Monoclinic CrSeO3F from first principles

The starting structure is that of FeTeO3F (P21/c), with Fe replaced by Cr, and Te replaced by Se.

VASP relaxed the atoms and the lattice in PBE+U, with PBE PAW potentials (O, F, Cr_pv, Se), a 520 eV cutoff, Gaussian smearing of 0.05 eV, U = 3.7 eV on Cr d and 5×4×2 k-points along the computed cell's own vectors. r2SCAN was run once at that geometry, with no U, from the same starting spins. Its potential for Cr has the 3p shell in the core. The spins are collinear and spin–orbit coupling is left out, so no moment has an orbital part. An atom's moment is the part within a sphere round it, so the atoms' moments needn't add up to the cell's. In a test, such moments on V to Ni lay typically 0.2 to 0.4 μB from measured ordered moments. In a test, a search of spin orders like the one below ended with antiparallel spins for three in four known antiferromagnets, and with parallel ones for seven in eight ferromagnets.

Computing times, on virtual CPUs of a shared Intel Xeon server
Method | k-points | Work | Runs | Total CPU time
PBE+U (VASP) | 5×4×2 | 1 cell of 24 atoms, relaxed | 4 | 3.3 h
r2SCAN (VASP) | 5×4×2 | 1 cell of 24 atoms, fixed geometry | 1 | 1.9 h
A total includes any relaxation, mostly from another method's geometry, and further runs for band edges, spin states, other properties or references, whose cells and meshes can differ.

The PBE+U formation energy is against the pure elements, each relaxed by the same method but with no U on Cr. It includes the fitted corrections of Wang et al. (2021) that the Materials Project uses: −0.687 eV for each O, −0.462 eV for each F and −1.999 eV for each Cr. In a test on known compounds, such values lay typically 0.05 eV per atom from measured enthalpies, and over 0.18 in one case of ten. It doesn't show whether the crystal is stable against other compounds.

The crystal is monoclinic (P21/c). Its 24-atom cell in POSCAR format:
CrSeO3F
1.0
4.9878 0 -0.025
0 5.3132 0
-3.4589 0 11.8894
O F Cr Se
12 4 4 4
Direct
0.4812 0.8683 0.1566
0.8912 0.4388 0.5774
0.9218 0.4252 0.7952
0.5188 0.1317 0.8434
0.1088 0.5612 0.4226
0.5188 0.3683 0.3434
0.0782 0.9252 0.7048
0.4812 0.6317 0.6566
0.8912 0.0612 0.0774
0.1088 0.9388 0.9226
0.0782 0.5748 0.2048
0.9218 0.0748 0.2952
0.7548 0.9308 0.4852
0.2452 0.0692 0.5148
0.7548 0.5692 0.9852
0.2452 0.4308 0.0148
0.8927 0.248 0.4335
0.1073 0.752 0.5665
0.1073 0.748 0.0665
0.8927 0.252 0.9335
0.6793 0.3604 0.6691
0.6793 0.1396 0.1691
0.3207 0.8604 0.8309
0.3207 0.6396 0.3309

Spin moments in μB, in the same order of atoms:
PBE+U: −0.01 −0.02 −0.01 −0.01 −0.02 −0.01 −0.01 −0.01 −0.02 −0.02 −0.01 −0.01 0.00 0.00 0.00 0.00 2.93 2.93 2.93 2.93 0.02 0.02 0.02 0.02
r2SCAN: 0.00 0.00 0.00 0.00 0.00 0.00 0.00 0.00 0.00 0.00 0.00 0.00 0.01 0.01 0.01 0.01 2.87 2.87 2.87 2.87 0.03 0.03 0.03 0.03

Net spin moment of the 24-atom cell: PBE+U gives 12.00 μB, r2SCAN gives 12.00 μB
Formation energy: PBE+U gives −1.966 eV/atom
Volume: PBE+U gives 13.11 Å³ per atom

In PBE+U the state given has parallel spins, and a gap at the computed k-points. Its spins started with sizes of 4 μB on Cr. The crystal was first relaxed from a start with parallel spins, and two other patterns of signs were then tried at that geometry. The first state is the one given. The nearest other had antiparallel spins that cancel, and lay 2 meV per atom of Cr above it. So small a difference leaves the true order open. The relaxation kept the symmetry of the atoms and their starting spins. Any distortions of under 0.02 Å were then averaged out.